Crystal record: PbNbF6 (Fm-3m)

The starting structure is a calculated one, made by putting other elements into a structure from the Materials Project or the Crystallography Open Database and relaxing it with the learned potential PET-OMat.

How was it computed?
The geometry is from r2SCAN (VASP, 520 eV cutoff) under symmetry constraints. Values from PBEsol (Quantum ESPRESSO) and the machine-learned potential PET-MAD-S 1.6 follow a separate relaxation.

Computing times, on virtual CPUs of a shared Intel Xeon server
Method | k-points | One run
r2SCAN (VASP) | 7×7×7 | not given
PBEsol (Quantum ESPRESSO) | 7×7×7 | 3 min on 1 CPU
MS2 (GPAW) | 7×7×7 | not given
MS1 (VASP) | 7×7×7 | not given
PET-MAD-S 1.6 | n/a | under 1 s on 1 CPU
One run is the wall time to compute the 8-atom cell from scratch, at fixed geometry with those k-points, plus any analysis of its bands, orbitals and charges, which differs between methods.

The density of states is a broadened average over interpolated bands, and can be 20% or more from the value at the Fermi level itself. A review of the runs doubts the density of states, as the average over energy may be far from the value at the Fermi level itself, and can even change the other way.

Where are the atoms?
data_PbNbF6
_symmetry_space_group_name_H-M 'Fm-3m'
_symmetry_Int_Tables_number 225
_cell_length_a 8.868
_cell_length_b 8.868
_cell_length_c 8.868
_cell_angle_alpha 90
_cell_angle_beta 90
_cell_angle_gamma 90
loop_
_atom_site_label
_atom_site_fract_x
_atom_site_fract_y
_atom_site_fract_z
F1 0 0 0.2767
Nb1 0 0 0.5
Pb1 0 0 0

What does the calculation predict?
Formation energy (eV/atom): r2SCAN gives −2.930, PBEsol gives −2.712, PET-MAD-S 1.6 gives −2.946
Volume per atom (Å³): r2SCAN gives 21.80, PBEsol gives 21.56, PET-MAD-S 1.6 gives 21.94
Bulk modulus (GPa): r2SCAN gives 54, PBEsol gives 52, PET-MAD-S 1.6 gives 53
Density of states at E_F (states/eV per atom): r2SCAN gives 1.90, PBEsol gives 1.84
Shear modulus (GPa): r2SCAN gives 14, PBEsol gives 14, PET-MAD-S 1.6 gives 11

It has no band gap in r2SCAN, and the states at the Fermi level are mainly Nb d. The hybrid HSE06 in the program VASP has no result, as it failed a test of convergence. PBEsol+DMFT in the program w2dynamics has no result, as its self-consistent loop didn't settle.

What is known of its stability?
At 0 K, PBEsol finds a vibration that is very soft or unstable.